Relaxed structures: Mg2CdZn3Se6

In Mg2CdZn3Se6, every Mg atom was replaced by Be or Ca. Each began in the structure of Mg2CdZn3Se6, and the atoms and the lattice relaxed within its symmetry.

Be2CdZn3Se6 (P3m1), relaxed in PBEsol:
{"group": "P3m1", "cell": {"a": 3.896, "c": 19.503}, "sites": [["Be", "1c", "2/3", "1/3", 0.3288], ["Be", "1c", "2/3", "1/3", 0.6718], ["Cd", "1a", 0, 0, 0.5049], ["Se", "1a", 0, 0, 0.2955], ["Se", "1a", 0, 0, 0.6381], ["Se", "1a", 0, 0, 0.9554], ["Se", "1c", "2/3", "1/3", 0.125], ["Se", "1c", "2/3", "1/3", 0.442], ["Se", "1c", "2/3", "1/3", 0.7856], ["Zn", "1a", 0, 0, 0.1708], ["Zn", "1a", 0, 0, 0.8313], ["Zn", "1c", "2/3", "1/3", 0.0008]]}

Ca2CdZn3Se6 (P3m1), unstable to distortion according to a learned potential, relaxed in PBEsol:
{"group": "P3m1", "cell": {"a": 4.176, "c": 21.351}, "sites": [["Ca", "1c", "2/3", "1/3", 0.3215], ["Ca", "1c", "2/3", "1/3", 0.6833], ["Cd", "1a", 0, 0, 0.5025], ["Se", "1a", 0, 0, 0.2627], ["Se", "1a", 0, 0, 0.6244], ["Se", "1a", 0, 0, 0.9669], ["Se", "1c", "2/3", "1/3", 0.1153], ["Se", "1c", "2/3", "1/3", 0.4545], ["Se", "1c", "2/3", "1/3", 0.817], ["Zn", "1a", 0, 0, 0.1488], ["Zn", "1a", 0, 0, 0.8525], ["Zn", "1c", "2/3", "1/3", 0.0006]]}
